Relaxed structures: SrCaSnPbTe4

A uniaxial stress strained SrCaSnPbTe4 along [010]. Positive strain is tensile. Indices refer to the conventional cell of the ordered crystal (P2/m). The atoms and the rest of the lattice relaxed, so that the only stress is the imposed one.

SrCaSnPbTe4 (P2/m), +1% uniaxial strain along [010], relaxed in HSE06 (VASP):
{"group": "P2/m", "cell": {"a": 7.944, "b": 4.639, "c": 7.987, "beta": 109.58}, "sites": [["Ca", "1e", 0.5, 0.5, 0], ["Pb", "1f", 0, 0.5, 0.5], ["Sn", "1g", 0.5, 0, 0.5], ["Sr", "1a", 0, 0, 0], ["Te", "2m", 0.2592, 0, 0.7502], ["Te", "2n", 0.2613, 0.5, 0.2554]]}

SrCaSnPbTe4 (P2/m), +1% uniaxial strain along [010], relaxed in PBEsol (VASP):
{"group": "P2/m", "cell": {"a": 7.842, "b": 4.582, "c": 7.905, "beta": 109.57}, "sites": [["Ca", "1e", 0.5, 0.5, 0], ["Pb", "1f", 0, 0.5, 0.5], ["Sn", "1g", 0.5, 0, 0.5], ["Sr", "1a", 0, 0, 0], ["Te", "2m", 0.2602, 0, 0.7508], ["Te", "2n", 0.2617, 0.5, 0.2551]]}

SrCaSnPbTe4 (P2/m), +1% uniaxial strain along [010], relaxed in r2SCAN (VASP):
{"group": "P2/m", "cell": {"a": 7.961, "b": 4.652, "c": 8.003, "beta": 109.59}, "sites": [["Ca", "1e", 0.5, 0.5, 0], ["Pb", "1f", 0, 0.5, 0.5], ["Sn", "1g", 0.5, 0, 0.5], ["Sr", "1a", 0, 0, 0], ["Te", "2m", 0.2597, 0, 0.751], ["Te", "2n", 0.2611, 0.5, 0.2546]]}

SrCaSnPbTe4 (P2/m), +2% uniaxial strain along [010], relaxed in HSE06 (VASP):
{"group": "P2/m", "cell": {"a": 7.927, "b": 4.685, "c": 7.97, "beta": 109.84}, "sites": [["Ca", "1e", 0.5, 0.5, 0], ["Pb", "1f", 0, 0.5, 0.5], ["Sn", "1g", 0.5, 0, 0.5], ["Sr", "1a", 0, 0, 0], ["Te", "2m", 0.2591, 0, 0.7502], ["Te", "2n", 0.2614, 0.5, 0.2553]]}

SrCaSnPbTe4 (P2/m), +2% uniaxial strain along [010], relaxed in PBEsol (VASP):
{"group": "P2/m", "cell": {"a": 7.824, "b": 4.628, "c": 7.888, "beta": 109.87}, "sites": [["Ca", "1e", 0.5, 0.5, 0], ["Pb", "1f", 0, 0.5, 0.5], ["Sn", "1g", 0.5, 0, 0.5], ["Sr", "1a", 0, 0, 0], ["Te", "2m", 0.2601, 0, 0.7508], ["Te", "2n", 0.2617, 0.5, 0.255]]}

SrCaSnPbTe4 (P2/m), +2% uniaxial strain along [010], relaxed in r2SCAN (VASP):
{"group": "P2/m", "cell": {"a": 7.944, "b": 4.698, "c": 7.987, "beta": 109.85}, "sites": [["Ca", "1e", 0.5, 0.5, 0], ["Pb", "1f", 0, 0.5, 0.5], ["Sn", "1g", 0.5, 0, 0.5], ["Sr", "1a", 0, 0, 0], ["Te", "2m", 0.2596, 0, 0.751], ["Te", "2n", 0.2611, 0.5, 0.2545]]}

SrCaSnPbTe4 (P2/m), +3% uniaxial strain along [010], relaxed in HSE06 (VASP):
{"group": "P2/m", "cell": {"a": 7.91, "b": 4.731, "c": 7.953, "beta": 110.09}, "sites": [["Ca", "1e", 0.5, 0.5, 0], ["Pb", "1f", 0, 0.5, 0.5], ["Sn", "1g", 0.5, 0, 0.5], ["Sr", "1a", 0, 0, 0], ["Te", "2m", 0.259, 0, 0.7501], ["Te", "2n", 0.2614, 0.5, 0.2553]]}

SrCaSnPbTe4 (P2/m), +3% uniaxial strain along [010], relaxed in PBEsol (VASP):
{"group": "P2/m", "cell": {"a": 7.806, "b": 4.673, "c": 7.871, "beta": 110.16}, "sites": [["Ca", "1e", 0.5, 0.5, 0], ["Pb", "1f", 0, 0.5, 0.5], ["Sn", "1g", 0.5, 0, 0.5], ["Sr", "1a", 0, 0, 0], ["Te", "2m", 0.2601, 0, 0.7508], ["Te", "2n", 0.2618, 0.5, 0.2549]]}

SrCaSnPbTe4 (P2/m), +3% uniaxial strain along [010], relaxed in r2SCAN (VASP):
{"group": "P2/m", "cell": {"a": 7.927, "b": 4.744, "c": 7.97, "beta": 110.1}, "sites": [["Ca", "1e", 0.5, 0.5, 0], ["Pb", "1f", 0, 0.5, 0.5], ["Sn", "1g", 0.5, 0, 0.5], ["Sr", "1a", 0, 0, 0], ["Te", "2m", 0.2595, 0, 0.7509], ["Te", "2n", 0.2612, 0.5, 0.2544]]}

SrCaSnPbTe4 (P2/m), +3% uniaxial strain along [010], other dimensions held, relaxed in HSE06 (VASP):
{"group": "P2/m", "cell": {"a": 7.961, "b": 4.731, "c": 8.003, "beta": 109.31}, "sites": [["Ca", "1e", 0.5, 0.5, 0], ["Pb", "1f", 0, 0.5, 0.5], ["Sn", "1g", 0.5, 0, 0.5], ["Sr", "1a", 0, 0, 0], ["Te", "2m", 0.2584, 0, 0.7499], ["Te", "2n", 0.2618, 0.5, 0.2555]]}

SrCaSnPbTe4 (P2/m), +3% uniaxial strain along [010], other dimensions held, relaxed in PBEsol (VASP):
{"group": "P2/m", "cell": {"a": 7.86, "b": 4.673, "c": 7.922, "beta": 109.27}, "sites": [["Ca", "1e", 0.5, 0.5, 0], ["Pb", "1f", 0, 0.5, 0.5], ["Sn", "1g", 0.5, 0, 0.5], ["Sr", "1a", 0, 0, 0], ["Te", "2m", 0.2593, 0, 0.7504], ["Te", "2n", 0.2623, 0.5, 0.2553]]}

SrCaSnPbTe4 (P2/m), +3% uniaxial strain along [010], other dimensions held, relaxed in r2SCAN (VASP):
{"group": "P2/m", "cell": {"a": 7.974, "b": 4.744, "c": 8.02, "beta": 109.36}, "sites": [["Ca", "1e", 0.5, 0.5, 0], ["Pb", "1f", 0, 0.5, 0.5], ["Sn", "1g", 0.5, 0, 0.5], ["Sr", "1a", 0, 0, 0], ["Te", "2m", 0.259, 0, 0.7507], ["Te", "2n", 0.2615, 0.5, 0.2547]]}
